Relaxed structures: NaAg3ZrSe4

One point defect at a time was put into NaAg3ZrSe4: Se vacancy; Se-on-Ag antisite. The perfect cell has 36 atoms. Its lattice was held, and the atoms relaxed.

A neutral Se vacancy in NaAg3ZrSe4 (P-43m), 36-atom cell, relaxed in r2SCAN (VASP):
{"group": "R3m", "cell": {"a": 17.848, "c": 10.93}, "sites": [["Ag", "9b", 0.0545, 0.109, 0.2065], ["Ag", "9b", 0.1709, 0.0855, 0.8321], ["Ag", "18c", 0.0787, 0.406, 0.1591], ["Na", "3a", 0, 0, 0.519], ["Na", "9b", 0.0031, 0.5015, 0.495], ["Se", "9b", 0.0052, 0.5026, 0.2294], ["Se", "9b", 0.078, 0.156, 0.9254], ["Se", "9b", 0.1853, 0.0926, 0.5849], ["Se", "18c", 0.0078, 0.2417, 0.2498], ["Zr", "3a", 0, 0, 0.9844], ["Zr", "9b", 0.0081, 0.504, 0.996]]}

A neutral Se vacancy in NaAg3ZrSe4 (P-43m), 36-atom cell, relaxed in PBEsol (VASP):
{"group": "R3m", "cell": {"a": 17.619, "c": 10.789}, "sites": [["Ag", "9b", 0.0567, 0.1133, 0.2032], ["Ag", "9b", 0.1701, 0.085, 0.8331], ["Ag", "18c", 0.0803, 0.4084, 0.1608], ["Na", "3a", 0, 0, 0.4843], ["Na", "9b", 0.0035, 0.5017, 0.4963], ["Se", "9b", 0.004, 0.502, 0.232], ["Se", "9b", 0.0786, 0.1571, 0.928], ["Se", "9b", 0.182, 0.091, 0.5857], ["Se", "18c", 0.0075, 0.2423, 0.2505], ["Zr", "3a", 0, 0, 0.987], ["Zr", "9b", 0.0064, 0.5032, 0.9969]]}

A neutral Se-on-Ag antisite in NaAg3ZrSe4 (P-43m), 36-atom cell, spin-polarized, relaxed in r2SCAN (VASP):
36
Lattice="-6.3104 -6.3104 6.3104 -6.3104 6.3104 -6.3104 6.3104 -6.3104 -6.3104" pbc="T T T"
Ag -0.028 -3.009 -9.605
Zr 3.105 -3.161 -9.42
Ag -3.265 0.063 -9.323
Se 1.625 -1.624 -7.988
Se 4.502 -4.638 -7.874
Se -4.658 -1.718 -7.889
Ag -2.838 -2.984 -6.396
Na -0.013 -6.275 -6.255
Na 6.241 -6.278 -6.274
Ag 3.044 -3.073 -6.237
Na -0.109 0.031 -6.249
Se -3.839 -5.122 -5.047
Se 4.502 -7.858 -4.614
Se -8.028 -1.678 -4.59
Se -4.671 1.715 -4.634
Se -1.606 -8.062 -4.539
Se 1.566 -4.574 -4.544
Se -1.805 -1.578 -4.474
Se -5.742 -3.997 -4.198
Zr 3.115 -9.429 -3.154
Zr -3.385 -3.145 -3.149
Ag -0.093 -3.068 -3.062
Zr 3.109 -3.116 -3.108
Ag -0.026 -9.59 -2.992
Ag -3.364 0.025 -2.983
Ag -2.865 -6.418 -2.865
Se -7.903 1.727 -1.782
Se -8.016 -4.575 -1.668
Se -4.842 -1.659 -1.664
Se -1.801 -4.461 -1.555
Se -10.957 -1.618 -1.619
Na -0.102 -6.278 0.008
Ag -9.448 -3.131 0.036
Ag -3.353 -2.949 0.031
Se -4.677 -4.611 1.708
Ag -3.165 -6.283 3.153

A neutral Se-on-Ag antisite in NaAg3ZrSe4 (P-43m), 36-atom cell, spin-polarized, relaxed in PBEsol (VASP):
36
Lattice="-6.2293 -6.2293 6.2293 -6.2293 6.2293 -6.2293 6.2293 -6.2293 -6.2293" pbc="T T T"
Ag -0.022 -2.973 -9.456
Zr 3.072 -3.122 -9.295
Ag -3.225 0.056 -9.224
Se 4.471 -4.594 -7.772
Se -4.608 -1.683 -7.787
Ag -2.855 -2.981 -6.297
Na -6.275 -6.171 -6.161
Na -0.037 -6.196 -6.183
Ag 3.032 -3.061 -6.155
Na -0.111 0.016 -6.183
Se -3.823 -5.064 -4.963
Se 4.464 -7.752 -4.562
Se -4.62 1.683 -4.578
Se -1.582 -7.944 -4.493
Se 1.532 -4.525 -4.501
Se -7.897 -1.664 -4.528
Se -1.766 -1.556 -4.439
Se -5.734 -3.84 -4.154
Zr 3.079 -9.309 -3.114
Zr -3.338 -3.109 -3.118
Zr 3.055 -3.08 -3.066
Ag -9.345 0.025 -3.109
Ag -0.02 -9.457 -2.974
Ag -0.092 -3.021 -3.027
Ag -3.296 0.021 -2.962
Ag -2.86 -6.326 -2.839
Se -7.793 1.695 -1.745
Se -4.621 -7.835 -1.624
Se -7.916 -4.531 -1.64
Se -10.828 -1.582 -1.587
Se -4.765 -1.62 -1.625
Se -1.751 -4.415 -1.534
Na -0.099 -6.195 0.004
Ag -9.334 -3.09 0.04
Ag -3.285 -2.931 0.027
Se -4.616 -4.569 1.671
